Relaxed structures: Pt3Ni3GeSi5

Shear strain was applied to Pt3Ni3GeSi5 between [010] and [001]. The strain is the decrease of the right angle between them, in hundredths of a radian. Indices refer to the conventional cell of the ordered crystal (Pm). Only the atoms relaxed in the strained cells.

Pt3Ni3GeSi5 (Pm), +1.2% shear strain between [010] and [001], relaxed in PBEsol (VASP):
12
Lattice="-0.0001 -0.0141 4.8905 -3.3408 -0.0201 0 -0.0577 -9.6604 -0.0007" pbc="T T T"
Ge -1.729 -8.189 0.842
Si -1.698 -4.698 0.753
Si -1.682 -1.694 0.79
Pt -3.373 -6.267 1.639
Ni -3.359 -3.248 1.598
Ni -0.006 -0.18 1.611
Pt -1.684 -1.748 3.231
Pt -1.709 -8.039 3.284
Ni -1.696 -4.735 3.265
Si -3.377 -6.308 4.086
Si -0.02 -3.325 4.132
Si -0.001 -0.078 4.107

Pt3Ni3GeSi5 (Pm), +2.4% shear strain between [010] and [001], relaxed in PBEsol (VASP):
12
Lattice="-0.0002 -0.0141 4.8905 -3.3408 -0.0403 0 -0.1154 -9.6604 -0.0007" pbc="T T T"
Ge -1.789 -8.203 0.843
Si -1.725 -4.707 0.752
Si -1.694 -1.704 0.789
Pt -3.404 -6.284 1.64
Ni -3.378 -3.268 1.597
Ni -0.013 -0.182 1.61
Pt -1.698 -1.759 3.23
Pt -1.746 -8.046 3.285
Ni -1.721 -4.743 3.265
Si -3.413 -6.327 4.087
Si -3.38 -3.365 4.132
Si -0.002 -0.078 4.107

Pt3Ni3GeSi5 (Pm), +3.6% shear strain between [010] and [001], relaxed in PBEsol (VASP):
12
Lattice="-0.0003 -0.0141 4.8905 -3.3408 -0.0604 0 -0.1731 -9.6604 -0.0007" pbc="T T T"
Ge -1.853 -8.222 0.844
Si -1.751 -4.717 0.751
Si -1.706 -1.716 0.788
Pt -3.432 -6.298 1.641
Ni -3.397 -3.289 1.596
Ni -0.022 -0.186 1.609
Pt -1.712 -1.771 3.23
Pt -1.781 -8.048 3.287
Ni -1.746 -4.751 3.266
Si -3.449 -6.347 4.089
Si -3.399 -3.386 4.133
Si -0.005 -0.079 4.106
